Crystal record: HfZrV4 (Cm)

HfZrV4 was derived from TaV2 (Fd-3m) by making a 2 + 2 superlattice of Ta and Zr (001) planes, then rearranging the Zr and Ta atoms into a pattern of space group Cm, then replacing Ta by Hf.

The geometry is from r2SCAN (our DFT code, 500 eV cutoff) under symmetry constraints. Values from the hybrid HSE06 (our DFT code) and PBEsol (our DFT code) follow a separate relaxation.

Computing times, on virtual CPUs of a shared AMD EPYC server
Method | k-points | One run
r2SCAN (our DFT code) | 5×5×4 | 3 min on 8 CPUs
r2SCAN (VASP) | 5×5×4 | not given
PBEsol (our DFT code) | 5×5×4 | 3.1 min on 4 CPUs
r2SCAN+SOC (our DFT code) | 5×5×4 | 5.3 min on 8 CPUs
HSE06 (our DFT code) | 5×5×4 | 3.7 min on 16 CPUs
One run is the wall time to compute the 24-atom cell from scratch, at fixed geometry with those k-points, plus any analysis of its bands, orbitals and charges, which differs between methods.

HSE06 tends to make a metal's bands too wide and its moments too large, so a GGA is often nearer to measurement. The density of states is a broadened average over interpolated bands, and can be 20% or more from the value at the Fermi level itself.

Formation energy (eV/atom): r2SCAN gives 0.060, HSE06 gives 0.064, PBEsol gives 0.034
Volume per atom (Å³): r2SCAN gives 16.40, HSE06 gives 16.33, PBEsol gives 15.80
Density of states within 0.4 eV of E_F (states/eV per atom): r2SCAN gives 1.61, HSE06 gives 0.92, PBEsol gives 1.81

It has no band gap in r2SCAN, and the states at the Fermi level are mainly V d. It has none in HSE06 either.

At 0 K, the machine-learned potential PET-OMAD-S finds no imaginary vibration at the zone centre. In r2SCAN it is unstable against its elements.

data_HfZrV4
_symmetry_space_group_name_H-M 'Cm'
_symmetry_Int_Tables_number 8
_cell_length_a 10.383
_cell_length_b 10.413
_cell_length_c 8.659
_cell_angle_alpha 90
_cell_angle_beta 122.78
_cell_angle_gamma 90
loop_
_atom_site_label
_atom_site_fract_x
_atom_site_fract_y
_atom_site_fract_z
V1 0.3024 0.3841 0.1172
V2 0.3249 0.1401 0.1163
V3 0.3123 0.112 0.6092
V4 0.3185 0.3658 0.6332
V5 0.3135 0 0.3405
V6 0.8061 0 0.3909
V7 0.3004 0.2474 0.8515
V8 0.0539 0 0.3618
V9 0.5667 0 0.3647
V10 0.0626 0.2656 0.8605
Zr1 0.1267 0.2465 0.2399
Zr2 0.1268 0 0.749
Hf1 0.6239 0 0.7331
Zr3 0.9991 0 0.99
Hf2 0.4956 0 0.9886
Hf3 0.4984 0.2526 0.4905